Trigonal Na2AlBZrO6 from first principles

This crystal was modelled from K2B2ZrO6 (R-3m) by replacing 50% of the B by Al in an ordered pattern, then replacing K by Na.

Method
VASP relaxed the cell in PBE, with PBE PAW potentials (B, O, Na_pv, Al, Zr_sv), a 520 eV cutoff, Gaussian smearing of 0.02 eV. That geometry also served for the hybrid PBE0@PBE (GPAW). A copy was also relaxed with the machine-learned potential MACE-MPA-0.

Computing times, on virtual CPUs of a shared server
Method | k-points | One run
PBE (VASP) | 5×5×5 | not given
PBE0@PBE (GPAW) | 3×3×3 | 2 min on 2 CPUs
MACE-MPA-0 | n/a | under 1 s on 1 CPU
One run is the wall time to compute the 11-atom cell from scratch, at fixed geometry with those k-points, plus any analysis of its bands, orbitals and charges, which differs between methods.

A machine-learned potential finds that this structure, once disturbed, distorts and gains at least 60 meV per atom.

Properties
Property | Method and value
Band gap (eV) | PBE gives 3.01, PBE0@PBE gives 5.38
Formation energy (eV/atom) | PBE gives −2.515, MACE-MPA-0 gives −2.626
Volume per atom (Å³) | PBE gives 13.30, MACE-MPA-0 gives 13.03
Harmonic-mean electron mass (m_e) | PBE gives 0.490
Harmonic-mean hole mass (m_e) | PBE gives 1.85
Mean electronic permittivity | PBE gives 3.24
Highest TO phonon at Γ (cm⁻¹) | PBE gives 1117, MACE-MPA-0 gives 1099

In PBE the gap is direct; the valence edge is mainly O p; the conduction edge is mainly O s and Na s.

Stability
At 0 K, PBE finds it unstable, with imaginary vibration at the zone centre (down to 183i cm⁻¹).

Structure
data_Na2AlBZrO6
_symmetry_space_group_name_H-M 'R3m'
_symmetry_Int_Tables_number 160
_cell_length_a 5.552
_cell_length_b 5.552
_cell_length_c 16.44
_cell_angle_alpha 90
_cell_angle_beta 90
_cell_angle_gamma 120
loop_
_atom_site_label
_atom_site_fract_x
_atom_site_fract_y
_atom_site_fract_z
Al1 0 0 0.5813
B1 0 0 0.4067
O1 0.5075 0.0149 0.2536
O2 0.1879 0.3759 0.0747
Na1 0 0 0.8054
Na2 0 0 0.2182
Zr1 0 0 0.0036